Cs2Pb2Br3I3 (Cmmm)

The starting structure is that of CsPbI3 (Pm-3m), with 1/2 of the I replaced by Br in one ordered arrangement.

Method
The geometry is from PBEsol (our DFT code, 420 eV cutoff) under symmetry constraints. Single-point runs followed with the hybrid PBE0@PBE (GPAW). Values from the machine-learned potential SevenNet-0 follow a separate relaxation.

Computing times, on virtual CPUs of a shared Intel Xeon (Granite Rapids) server
Method | k-points | One run
PBEsol (our DFT code) | 3×3×5 | 84 s on 1 CPU
LAK (VASP) | 3×3×5 | not given
PBE0@PBE (GPAW) | 2×2×3 | not given
SevenNet-0 | n/a | under 1 s on 1 CPU
One run is the wall time to compute the 10-atom cell from scratch, at fixed geometry with those k-points, plus any analysis of its bands, orbitals and charges, which differs between methods.

A machine-learned potential finds that this structure, once disturbed, distorts and gains at least 18 meV per atom. The PBE0@PBE k-mesh misses a band edge, which was reached by a step of 0.43 eV along the PBEsol bands. Spin-orbit coupling is left out of the properties listed below, though the crystal holds I and Pb. The formation energy's elemental references include the Br2 molecule and the I2 molecule.

Structure
data_Cs2Pb2Br3I3
_symmetry_space_group_name_H-M 'Cmmm'
_symmetry_Int_Tables_number 65
_cell_length_a 12.208
_cell_length_b 12.596
_cell_length_c 5.836
_cell_angle_alpha 90
_cell_angle_beta 90
_cell_angle_gamma 90
loop_
_atom_site_label
_atom_site_fract_x
_atom_site_fract_y
_atom_site_fract_z
Br1 0.285 0 0.5
Br2 0 0.5 0
I1 0 0 0
I2 0.25 0.25 0
Cs1 0 0.2899 0.5
Pb1 0.2551 0 0

Properties
Property | PBEsol | PBE0@PBE | SevenNet-0
Band gap (eV) | 1.30 | 2.48 | n/a
Formation energy (eV/atom) | −1.291 | n/a | −1.281
Volume per atom (Å³) | 44.86 | n/a | 48.01
Bulk modulus (GPa) | 18 | n/a | 18
Harmonic-mean electron mass (m_e) | 0.161 | n/a | n/a

In PBEsol the gap is direct; the valence edge is mainly I p, Pb s and Br p; the conduction edge is mainly Pb p.

Stability
At 0 K, PBEsol finds a vibration that is very soft or unstable.